Relaxed structures: ScGeO

Films of ScGeO with (100) faces were cut to different thicknesses. Each has the bulk's composition, and bare surfaces. Indices refer to the conventional cell of the ordered crystal (P4/nmm). The in-plane lattice was held at the bulk's, and all atoms relaxed.

The (100) surface of ScGeO (P4/nmm), 3.7 Å film, relaxed in r2SCAN:
6
Lattice="3.7098 0 0 0 6.8137 0 0 0 14.8472" pbc="T T F"
O 1.855 3.493 6.469
Sc 0 4.372 6.705
Ge 1.855 6.636 6.666
Sc 1.855 2.441 8.142
Ge 0 0.177 8.181
O 0 3.321 8.378

The (100) surface of ScGeO (P4/nmm), 3.7 Å film, relaxed in PBEsol:
6
Lattice="3.6939 0 0 0 6.7496 0 0 0 14.8472" pbc="T T F"
O 1.847 3.466 6.47
Sc 0 4.333 6.711
Ge 1.847 6.578 6.656
Sc 1.847 2.417 8.137
Ge 0 0.171 8.191
O 0 3.283 8.377

The (100) surface of ScGeO (P4/nmm), 5.5 Å film, relaxed in r2SCAN:
9
Lattice="3.7098 0 0 0 6.8137 0 0 0 16.6945" pbc="T T F"
O 1.855 3.491 6.473
Ge 1.855 0.019 6.645
Sc 0 4.328 6.6
Sc 1.855 2.428 8.347
O 0 3.353 8.347
Ge 0 6.754 8.347
Ge 1.855 0.019 10.05
Sc 0 4.328 10.095
O 1.855 3.491 10.222

The (100) surface of ScGeO (P4/nmm), 5.5 Å film, relaxed in PBEsol:
9
Lattice="3.6939 0 0 0 6.7496 0 0 0 16.6945" pbc="T T F"
O 1.847 3.452 6.479
Ge 1.847 0.007 6.625
Sc 0 4.29 6.607
Sc 1.847 2.407 8.347
O 0 3.323 8.347
Ge 0 6.717 8.347
Ge 1.847 0.007 10.069
Sc 0 4.29 10.088
O 1.847 3.452 10.216

The (100) surface of ScGeO (P4/nmm), 7.4 Å film, relaxed in r2SCAN:
12
Lattice="3.7098 0 0 0 6.8137 0 0 0 18.5417" pbc="T T F"
O 1.855 3.706 6.426
Ge 1.855 0.069 6.473
Sc 0 4.59 6.575
Ge 0 0.317 8.05
Sc 1.855 2.627 8.156
O 0 3.635 8.342
O 1.855 3.179 10.2
Sc 0 4.187 10.386
Ge 1.855 6.497 10.492
Sc 1.855 2.224 11.966
O 0 3.107 12.116
Ge 0 6.745 12.068

The (100) surface of ScGeO (P4/nmm), 7.4 Å film, relaxed in PBEsol:
12
Lattice="3.6939 0 0 0 6.7496 0 0 0 18.5417" pbc="T T F"
Ge 1.847 0.069 6.489
O 1.847 3.603 6.452
Sc 0 4.463 6.612
Ge 0 0.177 8.207
Sc 1.847 2.532 8.2
O 0 3.496 8.351
O 1.847 3.254 10.19
Sc 0 4.217 10.342
Ge 1.847 6.573 10.335
Sc 1.847 2.286 11.93
O 0 3.147 12.09
Ge 0 6.681 12.053

The (100) surface of ScGeO (P4/nmm), 9.2 Å film, relaxed in r2SCAN:
15
Lattice="3.7098 0 0 0 6.8137 0 0 0 20.3889" pbc="T T F"
O 1.855 3.502 6.46
Sc 0 4.364 6.599
Ge 1.855 6.772 6.585
Ge 0 0.03 8.223
Sc 1.855 2.443 8.272
O 0 3.4 8.342
O 1.855 3.356 10.194
Sc 0 4.325 10.194
Ge 1.855 6.761 10.194
O 0 3.4 12.047
Sc 1.855 2.443 12.117
Ge 0 0.03 12.166
Sc 0 4.364 13.79
Ge 1.855 6.772 13.804
O 1.855 3.502 13.929

The (100) surface of ScGeO (P4/nmm), 9.2 Å film, relaxed in PBEsol:
15
Lattice="3.6939 0 0 0 6.7496 0 0 0 20.3889" pbc="T T F"
O 1.847 3.464 6.47
Sc 0 4.323 6.616
Ge 1.847 6.706 6.597
Ge 0 0.033 8.254
Sc 1.847 2.421 8.28
O 0 3.368 8.35
O 1.847 3.326 10.194
Sc 0 4.287 10.194
Ge 1.847 6.702 10.194
O 0 3.368 12.039
Ge 0 0.033 12.135
Sc 1.847 2.421 12.108
Sc 0 4.323 13.773
Ge 1.847 6.706 13.792
O 1.847 3.464 13.919
